Relaxed structures: W2SeTe3

One point defect at a time was put into W2SeTe3: Se vacancy; W interstitial. The perfect cell has 24 atoms. Its lattice was held, and the atoms relaxed.

A neutral Se vacancy in W2SeTe3 (P3m1), 24-atom cell, relaxed in rev-vdW-DF2 (VASP):
{"group": "P3m1", "cell": {"a": 6.952, "c": 13.853}, "sites": [["Se", "3d", 0.5001, 0.0002, 0.3759], ["Te", "1a", 0, 0, 0.1212], ["Te", "1c", "2/3", "1/3", 0.6114], ["Te", "1c", "2/3", "1/3", 0.8781], ["Te", "3d", 0.0055, 0.5027, 0.1302], ["Te", "3d", 0.1662, 0.3325, 0.6116], ["Te", "3d", 0.167, 0.3339, 0.8782], ["W", "1a", 0, 0, 0.7454], ["W", "1c", "2/3", "1/3", 0.2619], ["W", "3d", 0.1571, 0.3142, 0.261], ["W", "3d", 0.5, 0, 0.7448]]}

A neutral W interstitial in W2SeTe3 (P3m1), 24-atom cell, relaxed in rev-vdW-DF2 (VASP):
{"group": "P3m1", "cell": {"a": 6.952, "c": 13.853}, "sites": [["Se", "1b", "1/3", "2/3", 0.3984], ["Se", "3d", 0.3408, 0.1704, 0.3726], ["Te", "1b", "1/3", "2/3", 0.1093], ["Te", "1c", "2/3", "1/3", 0.5786], ["Te", "1c", "2/3", "1/3", 0.8906], ["Te", "3d", 0.1706, 0.3412, 0.609], ["Te", "3d", 0.1719, 0.3439, 0.8614], ["Te", "3d", 0.3389, 0.1695, 0.133], ["W", "1a", 0, 0, 0.2628], ["W", "1a", 0, 0, 0.4816], ["W", "1a", 0, 0, 0.7375], ["W", "3d", 0.0507, 0.5253, 0.2621], ["W", "3d", 0.5294, 0.0588, 0.7345]]}
